Relaxed structures: Au2HgSiSSe3

In Au2HgSiSSe3, a fraction x of the Se atoms was replaced by Te. Every composition used one cell of 8 atoms with 3 of these sites, and the atoms and the lattice relaxed.

Au2HgSiSSe3 (Cm), relaxed in PBEsol (VASP):
{"group": "Cm", "cell": {"a": 8.561, "b": 8.033, "c": 6.89, "beta": 127.36}, "sites": [["Au", "4b", 0.438, 0.2968, 0.0023], ["Hg", "2a", 0.1037, 0.5, 0.5175], ["S", "2a", 0.1531, 0, 0.2991], ["Se", "2a", 0.1667, 0.5, 0.1947], ["Se", "4b", 0.0862, 0.2249, 0.7225], ["Si", "2a", 0.007, 0, 0.4636]]}

Au2HgSiSSe3 (Cm), relaxed in optPBE-vdW (VASP):
{"group": "Cm", "cell": {"a": 8.913, "b": 8.044, "c": 7.327, "beta": 127.21}, "sites": [["Au", "4b", 0.4066, 0.3046, 0.9859], ["Hg", "2a", 0.1145, 0, 0.5082], ["S", "2a", 0.3452, 0.5, 0.6952], ["Se", "2a", 0.4833, 0, 0.793], ["Se", "4b", 0.3769, 0.2304, 0.2913], ["Si", "2a", 0.0443, 0.5, 0.5247]]}

Au2HgSiSSe3 (Cm), relaxed in r2SCAN (GPAW):
{"group": "Cm", "cell": {"a": 8.766, "b": 7.962, "c": 7.259, "beta": 127.04}, "sites": [["Au", "4b", 0.4122, 0.3038, 0.99], ["Hg", "2a", 0.1079, 0, 0.4993], ["S", "2a", 0.3462, 0.5, 0.6985], ["Se", "2a", 0.4756, 0, 0.7876], ["Se", "4b", 0.3785, 0.2293, 0.2918], ["Si", "2a", 0.0433, 0.5, 0.5266]]}

Au2HgSiSTeSe2 (Cm), relaxed in optPBE-vdW (VASP) (doubtful: it relaxed to a cell whose proportions differ from the given one's by over 8%):
{"group": "Cm", "cell": {"a": 9.167, "b": 8.113, "c": 7.337, "beta": 126.8}, "sites": [["Au", "4b", 0.4044, 0.3018, 0.979], ["Hg", "2a", 0.1101, 0, 0.5073], ["S", "2a", 0.3372, 0.5, 0.6854], ["Se", "4b", 0.3818, 0.2299, 0.2928], ["Si", "2a", 0.0475, 0.5, 0.518], ["Te", "2a", 0.487, 0, 0.8212]]}

Au2HgSiSTeSe2 (Cm), relaxed in r2SCAN (GPAW) (doubtful: it relaxed to a cell whose proportions differ from the given one's by over 8%):
{"group": "Cm", "cell": {"a": 9.066, "b": 8.024, "c": 7.268, "beta": 126.82}, "sites": [["Au", "4b", 0.4097, 0.2983, 0.9826], ["Hg", "2a", 0.1043, 0, 0.4963], ["S", "2a", 0.3371, 0.5, 0.6898], ["Se", "4b", 0.384, 0.2294, 0.2942], ["Si", "2a", 0.047, 0.5, 0.5207], ["Te", "2a", 0.4786, 0, 0.8151]]}

Au2HgSiSTe2Se (Cm), unstable to distortion according to a learned potential, relaxed in optPBE-vdW (VASP):
{"group": "Cm", "cell": {"a": 9.108, "b": 8.6, "c": 7.319, "beta": 127.21}, "sites": [["Au", "4b", 0.4396, 0.3017, 0.0134], ["Hg", "2a", 0.1003, 0.5, 0.4943], ["S", "2a", 0.1423, 0, 0.2978], ["Se", "2a", 0.1815, 0.5, 0.2003], ["Si", "2a", 0.0035, 0, 0.455], ["Te", "4b", 0.086, 0.2334, 0.7251]]}

Au2HgSiSTe2Se (Cm), unstable to distortion according to a learned potential, relaxed in r2SCAN (GPAW):
{"group": "Cm", "cell": {"a": 9.009, "b": 8.535, "c": 7.157, "beta": 126.76}, "sites": [["Au", "4b", 0.4441, 0.2998, 0.9985], ["Hg", "2a", 0.0997, 0.5, 0.5074], ["S", "2a", 0.1329, 0, 0.2922], ["Se", "2a", 0.1786, 0.5, 0.2094], ["Si", "2a", 0.497, 0.5, 0.4546], ["Te", "4b", 0.0912, 0.2312, 0.7321]]}

Au2HgSiSTe3 (Cm), relaxed in optPBE-vdW (VASP):
{"group": "Cm", "cell": {"a": 9.213, "b": 8.708, "c": 7.499, "beta": 127.86}, "sites": [["Au", "4b", 0.4494, 0.2833, 0.0245], ["Hg", "2a", 0.0921, 0.5, 0.5067], ["S", "2a", 0.1345, 0, 0.2828], ["Si", "2a", 0.0165, 0, 0.4568], ["Te", "2a", 0.1566, 0.5, 0.1826], ["Te", "4b", 0.0902, 0.2282, 0.7233]]}

Au2HgSiSTe3 (Cm), relaxed in r2SCAN (GPAW):
{"group": "Cm", "cell": {"a": 9.047, "b": 8.638, "c": 7.362, "beta": 127.25}, "sites": [["Au", "4b", 0.4544, 0.277, 0.0171], ["Hg", "2a", 0.0875, 0.5, 0.5161], ["S", "2a", 0.1256, 0, 0.2721], ["Si", "2a", 0.0136, 0, 0.4559], ["Te", "2a", 0.1556, 0.5, 0.1937], ["Te", "4b", 0.0938, 0.2262, 0.7262]]}
